Computed properties of TiTa4Nb5 (P4/mmm)

The starting structure is a calculated one from the Alexandria database (agm003638632).

The geometry is from r2SCAN (our DFT code, 500 eV cutoff) under symmetry constraints. Single-point runs followed with the hybrid HSE06 (our DFT code) and the hybrid HSEsol+SOC (our DFT code). Values from PBEsol (our DFT code) follow a separate relaxation.

Computing times, on virtual CPUs of a shared Intel Xeon server
Method | k-points | One run
r2SCAN (our DFT code) | 10×10×2 | 1.7 min on 2 CPUs
r2SCAN (VASP) | 10×10×2 | not given
PBEsol (our DFT code) | 10×10×2 | 2.4 min on 1 CPU
MGGAC (VASP) | 10×10×2 | not given
r2SCAN+SOC (our DFT code) | 10×10×2 | 4.6 min on 2 CPUs
HSEsol+SOC (our DFT code) | 10×10×2 | 7 min on 16 CPUs
HSE06 (our DFT code) | 10×10×2 | 3.4 min on 6 CPUs
One run is the wall time to compute the 10-atom cell from scratch, at fixed geometry with those k-points, plus any analysis of its bands, orbitals and charges, which differs between methods.

HSE06 tends to make a metal's bands too wide and its moments too large, so a GGA is often nearer to measurement. HSEsol+SOC tends to make a metal's bands too wide and its moments too large, so a GGA is often nearer to measurement. HSEsol is HSE06's screened hybrid on PBEsol in place of PBE. The density of states is a broadened average over interpolated bands, and can be 20% or more from the value at the Fermi level itself.

data_TiTa4Nb5
_symmetry_space_group_name_H-M 'P4/mmm'
_symmetry_Int_Tables_number 123
_cell_length_a 3.297
_cell_length_b 3.297
_cell_length_c 16.513
_cell_angle_alpha 90
_cell_angle_beta 90
_cell_angle_gamma 90
loop_
_atom_site_label
_atom_site_fract_x
_atom_site_fract_y
_atom_site_fract_z
Ti1 0 0 0
Nb1 0.5 0.5 0.5
Nb2 0.5 0.5 0.1001
Nb3 0.5 0.5 0.2984
Ta1 0 0 0.198
Ta2 0 0 0.3996

Property | Method and value
Formation energy (eV/atom) | r2SCAN gives 0.028, PBEsol gives 0.020
Volume per atom (Å³) | r2SCAN gives 17.95, PBEsol gives 17.48
Bulk modulus (GPa) | PBEsol gives 182
Density of states at E_F (states/eV per atom) | r2SCAN gives 1.54, HSE06 gives 1.29, PBEsol gives 1.60, HSEsol+SOC gives 1.27
Highest phonon at Γ (cm⁻¹) | PBEsol gives 212

It has no band gap in r2SCAN, and the states at the Fermi level are mainly Nb d and Ta d. It has none in HSEsol+SOC or HSE06 either.

At 0 K, PBEsol finds no imaginary vibration at the zone centre. In r2SCAN it is unstable against its elements.